HfTiMoN3 (P3m1)

This crystal was built from HfTiNbN3 (P3m1; itself made from HfN by substitution) by replacing Nb by Mo.

The geometry is from PBE (VASP, 520 eV cutoff) under symmetry constraints. Values from the machine-learned potential PET-OMAD-S follow a separate relaxation.

Computing times, on virtual CPUs of a shared server
Method | k-points | One run
PBE (VASP) | 14×14×5 | 2.6 min on 2 CPUs
r2SCAN (VASP) | 14×14×5 | 4.5 min on 4 CPUs
PET-OMAD-S | n/a | under 1 s on 1 CPU
One run is the wall time to compute the 6-atom cell from scratch, at fixed geometry with those k-points, plus any analysis of its bands, orbitals and charges, which differs between methods.

A machine-learned potential finds that this structure, once disturbed, distorts and gains at least 17 meV per atom. The density of states is a broadened average over interpolated bands, and can be 20% or more from the value at the Fermi level itself.

The crystal is trigonal, P3m1 (No. 156), with a = 3.108 Å, c = 7.533 Å. Its sites are N 1b (1/3, 2/3, 0.175), 1a (0, 0, 0.492), 1c (2/3, 1/3, 0.831); Ti 1c (2/3, 1/3, 0.341); Mo 1b (1/3, 2/3, 0.660); Hf 1a (0, 0, 0.001).

Method | Formation energy (eV/atom) | Volume per atom (Å³) | Bulk modulus (GPa) | Density of states at E_F (states/eV per atom)
PBE | −1.188 | 10.50 | n/a | 0.53
PET-OMAD-S | −1.375 | 10.25 | 253 | n/a

It has no band gap in PBE, and the states at the Fermi level are mainly Mo d and Ti d.

At 0 K, PET-OMAD-S finds it unstable, with imaginary vibration in a supercell of 24 atoms (down to 84i cm⁻¹).